Relaxed structures: TiMoSe3Te

In TiMoSe3Te, every Ti atom was replaced by V, Zr or Hf. Each began in the structure of TiMoSe3Te, and the atoms and the lattice relaxed within its symmetry.

TiMoSe3Te (P3m1), relaxed in rev-vdW-DF2 (CP2K):
{"group": "P3m1", "cell": {"a": 3.486, "c": 13.107}, "sites": [["Mo", "1c", "2/3", "1/3", 0.2623], ["Se", "1a", 0, 0, 0.3849], ["Se", "1c", "2/3", "1/3", 0.6213], ["Se", "1c", "2/3", "1/3", 0.8683], ["Te", "1a", 0, 0, 0.1188], ["Ti", "1a", 0, 0, 0.7444]]}

VMoSe3Te (P3m1), spin-polarized, relaxed in r2SCAN+rVV10 (our DFT code):
{"group": "P3m1", "cell": {"a": 3.388, "c": 13.151}, "sites": [["Mo", "1c", "2/3", "1/3", 0.2622], ["Se", "1a", 0, 0, 0.3845], ["Se", "1c", "2/3", "1/3", 0.6254], ["Se", "1c", "2/3", "1/3", 0.8636], ["Te", "1a", 0, 0, 0.12], ["V", "1a", 0, 0, 0.7443]]}

ZrMoSe3Te (P3m1), relaxed in r2SCAN+rVV10 (our DFT code):
{"group": "P3m1", "cell": {"a": 3.563, "c": 13.217}, "sites": [["Mo", "1c", "2/3", "1/3", 0.2616], ["Se", "1a", 0, 0, 0.3787], ["Se", "1c", "2/3", "1/3", 0.6156], ["Se", "1c", "2/3", "1/3", 0.8745], ["Te", "1a", 0, 0, 0.1249], ["Zr", "1a", 0, 0, 0.7446]]}

ZrMoSe3Te (P3m1), relaxed in rVV10 (our DFT code):
{"group": "P3m1", "cell": {"a": 3.611, "c": 13.192}, "sites": [["Mo", "1c", "2/3", "1/3", 0.262], ["Se", "1a", 0, 0, 0.3811], ["Se", "1c", "2/3", "1/3", 0.6136], ["Se", "1c", "2/3", "1/3", 0.8765], ["Te", "1a", 0, 0, 0.1222], ["Zr", "1a", 0, 0, 0.7446]]}

HfMoSe3Te (P3m1), relaxed in r2SCAN+rVV10 (our DFT code):
{"group": "P3m1", "cell": {"a": 3.547, "c": 13.236}, "sites": [["Hf", "1a", 0, 0, 0.7445], ["Mo", "1c", "2/3", "1/3", 0.2617], ["Se", "1a", 0, 0, 0.3791], ["Se", "1c", "2/3", "1/3", 0.6171], ["Se", "1c", "2/3", "1/3", 0.8728], ["Te", "1a", 0, 0, 0.1248]]}

HfMoSe3Te (P3m1), relaxed in rVV10 (our DFT code):
{"group": "P3m1", "cell": {"a": 3.599, "c": 13.205}, "sites": [["Hf", "1a", 0, 0, 0.7446], ["Mo", "1c", "2/3", "1/3", 0.2619], ["Se", "1a", 0, 0, 0.3814], ["Se", "1c", "2/3", "1/3", 0.6149], ["Se", "1c", "2/3", "1/3", 0.8752], ["Te", "1a", 0, 0, 0.122]]}

HfMoSe3Te (P3m1), relaxed in rev-vdW-DF2 (CP2K):
{"group": "P3m1", "cell": {"a": 3.572, "c": 13.248}, "sites": [["Hf", "1a", 0, 0, 0.7446], ["Mo", "1c", "2/3", "1/3", 0.2618], ["Se", "1a", 0, 0, 0.3811], ["Se", "1c", "2/3", "1/3", 0.6164], ["Se", "1c", "2/3", "1/3", 0.874], ["Te", "1a", 0, 0, 0.1222]]}

HfMoSe3Te (P3m1), held on the lattice of TiMoSe3Te, relaxed in r2SCAN+rVV10 (our DFT code):
{"group": "P3m1", "cell": {"a": 3.456, "c": 13.1}, "sites": [["Hf", "1a", 0, 0, 0.7446], ["Mo", "1c", "2/3", "1/3", 0.2618], ["Se", "1a", 0, 0, 0.3823], ["Se", "1c", "2/3", "1/3", 0.6143], ["Se", "1c", "2/3", "1/3", 0.8758], ["Te", "1a", 0, 0, 0.1213]]}

HfMoSe3Te (P3m1), held on the lattice of TiMoSe3Te, relaxed in rVV10 (our DFT code):
{"group": "P3m1", "cell": {"a": 3.507, "c": 13.083}, "sites": [["Hf", "1a", 0, 0, 0.7446], ["Mo", "1c", "2/3", "1/3", 0.2621], ["Se", "1a", 0, 0, 0.3845], ["Se", "1c", "2/3", "1/3", 0.612], ["Se", "1c", "2/3", "1/3", 0.878], ["Te", "1a", 0, 0, 0.1189]]}
